Relaxed structures: LiNbS3

In LiNbS3, one Li atom in 6 was replaced by Zn or Cd. All runs used one cell of 30 atoms, in which the atoms and the lattice relaxed.

Zn substituting for Li in LiNbS3 (R-3), 1 in 6, relaxed in PBEsol (Quantum ESPRESSO):
30
Lattice="0 0 -6.1034 -5.2857 0 -3.0517 0 17.2936 0" pbc="T T T"
S -3.461 1.369 -8.075
S -3.683 12.997 -8.111
S -5.183 10.152 -7.126
S -1.808 10.152 -7.029
Li -3.524 3.073 -6.103
Li -3.524 8.451 -6.103
Nb -3.524 11.766 -6.103
Nb -3.524 17.161 -6.103
S -5.263 1.369 -5.172
S -1.705 12.997 -5.238
S -1.848 1.369 -5.063
S -1.685 7.17 -4.996
S -5.183 12.997 -4.961
S -0.075 4.341 -4.156
S -3.58 10.152 -4.155
S -3.399 15.807 -4.115
S -3.562 4.341 -3.961
S -0.023 15.807 -3.938
Nb -1.762 0.13 -3.052
Nb -1.762 5.521 -3.052
Li -1.762 8.831 -3.052
Li -1.762 14.154 -3.052
S -3.484 7.17 -2.147
S -0.117 7.17 -2.013
S -1.864 15.807 -1.103
S -1.649 4.341 -1.038
Li 0 2.701 0
Nb 0 5.99 0
Nb 0 11.304 0
Zn 0 14.81 0

Cd substituting for Li in LiNbS3 (R-3), 1 in 6, relaxed in PBEsol (Quantum ESPRESSO):
30
Lattice="0 0 -6.1416 -5.3188 0 -3.0708 0 17.492 0" pbc="T T T"
S -3.668 13.017 -8.177
S -3.493 1.45 -8.124
S -5.193 10.199 -7.181
S -1.822 10.199 -7.048
Li -3.546 3.174 -6.142
Li -3.546 8.486 -6.142
Nb -3.546 11.834 -6.142
Nb -3.546 17.436 -6.142
S -5.289 1.45 -5.196
S -1.723 13.017 -5.23
S -1.856 1.45 -5.105
S -1.679 7.245 -5.016
S -5.247 13.017 -5.019
S -0.083 4.424 -4.188
S -3.623 10.199 -4.196
S -3.293 16.066 -4.194
S -3.586 4.424 -3.975
S -0.04 16.066 -3.826
Nb -1.773 0.256 -3.071
Nb -1.773 5.589 -3.071
Li -1.773 8.93 -3.071
Li -1.773 14.294 -3.071
S -3.504 7.245 -2.179
S -0.135 7.245 -2.017
S -1.986 16.066 -1.192
S -1.65 4.424 -1.049
Li 0 2.787 0
Nb 0 6.075 0
Nb 0 11.337 0
Cd 0 14.98 0
